MoVS3Se (P3m1)

The starting structure is that of Mo2S3Se (P3m1), with 1/2 of the Mo replaced by V in one ordered arrangement.

Structure relaxed by PBE+D3(BJ) in the program GPAW. Also run on that structure: r2SCAN (VASP) and LDA (VASP).

Computing times, on virtual CPUs of a shared server
Method | k-points | One run
PBE+D3(BJ) (GPAW) | 13×13×3 | 2.3 min on 8 CPUs
LDA (VASP) | 13×13×3 | not given
r2SCAN (VASP) | 13×13×3 | not given
One run is the wall time to compute the 6-atom cell from scratch, at fixed geometry with those k-points, plus any analysis of its bands, orbitals and charges, which differs between methods.

The density of states is a broadened average over interpolated bands, and can be 20% or more from the value at the Fermi level itself. The formation energy's elemental references include the S8 molecule. Bulk MoVS3Se was computed with parallel spins. At its relaxed geometry under PBE+D3(BJ), one antiparallel start ends about 25 meV per magnetic atom higher, and no other order was tried. The k-mesh alone can make changes of about 3% in the density of states, so its trend here is hardly resolved.

The crystal is trigonal, P3m1 (No. 156), with a = 3.182 Å, c = 11.917 Å. Its sites are S 1a (0, 0, 0.8712), 1a (0, 0, 0.6238), 1b (1/3, 2/3, 0.3865); V 1b (1/3, 2/3, 0.7473); Se 1b (1/3, 2/3, 0.1133); Mo 1a (0, 0, 0.2579).

Method | Formation energy (eV/atom) | Density of states within 0.4 eV of E_F (states/eV per atom)
PBE+D3(BJ) | −0.920 | 0.33
r2SCAN | n/a | 0.20
LDA | n/a | 0.42